Crystal record: KRuTeO6 (P312)

The starting structure is a calculated one from the Alexandria database (agm005068737).

How was it computed?
The geometry is from HSE06 (our DFT code, 420 eV cutoff) under symmetry constraints. Single-point runs followed with r2SCAN+SOC (VASP). Values from r2SCAN (our DFT code) follow a separate relaxation.

Computing times, on virtual CPUs of a shared AMD EPYC server
Method | k-points | One run
HSE06 (our DFT code) | 3×3×3 | 81 s on 1 CPU
r2SCAN (our DFT code) | 7×7×6 | 84 s on 1 CPU
r2SCAN+SOC (VASP) | 7×7×6 | not given
SCAN (VASP) | 7×7×6 | not given
SCAN+rVV10 (VASP) | 7×7×6 | not given
HSEsol (our DFT code) | 3×3×3 | 72 s on 1 CPU
PBEsol+DMFT (w2dynamics) | 8×8×6 | not given
One run is the wall time to compute the 9-atom cell from scratch, at fixed geometry with those k-points, plus any analysis of its bands, orbitals and charges, which differs between methods. Semilocal runs correct the energies, forces and stresses of HSE06 (our DFT code) and HSEsol (our DFT code) for a coarse k-mesh, and a single run's time leaves them out. DMFT's k-points and times are for primitive cells, which can have fewer atoms, and one run covers its bands and all the iterations of its loop.

The HSE06 k-mesh is coarse, which can put its gap about 0.05 eV off. Bulk KRuTeO6 was computed with parallel spins. At its relaxed geometry under PBEsol, the lower of two antiparallel starts ends about 65 meV per magnetic atom lower, so the moment, gap and stability given are not the ground state's. That test may not hold for HSE06, which finds much larger moments.

What does the calculation predict?
Property | HSE06 | r2SCAN | r2SCAN+SOC
Band gap (eV) | 1.75 | 0.54 | 0.46
Formation energy (eV/atom) | −1.149 | −1.285 | n/a
Spin moment per atom (μB) | 0.33 | 0.33 | 0.33
Volume per atom (Å³) | 15.56 | 15.52 | n/a

Local-orbital PBEsol in the program CP2K disagrees on the band gap, giving 0.00 eV. LDA in the program GPAW disagrees on the band gap, giving 0.00 eV. Dynamical mean-field theory (PBEsol+DMFT in w2dynamics; U = 4.8 eV and J = 0.62 eV on Ru d; a static U of 8 eV on O p and 2 eV on Te p) describes the paramagnet at 600 K. Such results depend on U and J, and a gap is typically 0.6 eV off. The paramagnet is an insulator, whose states are 51% Ru d just below the gap and 72% just above. It has a gap of about 0.9 eV and unscreened d moments of up to 2.4 μB.

What is known of its stability?
At 0 K, PBEsol in our DFT code finds no imaginary vibration at the zone centre.

Where are the atoms?
The crystal is trigonal (P312). Its primitive cell in fractional coordinates:
a, b, c = 5.171, 5.171, 6.045 Å; α, β, γ = 90°, 90°, 120°
O 0.381 0.0018 0.6765
O 0.9982 0.3791 0.6765
O 0.6209 0.619 0.6765
O 0.9982 0.619 0.3235
O 0.6209 0.0018 0.3235
O 0.381 0.3791 0.3235
K 0 0 0
Ru 0.3333 0.6667 0.5
Te 0.6667 0.3333 0.5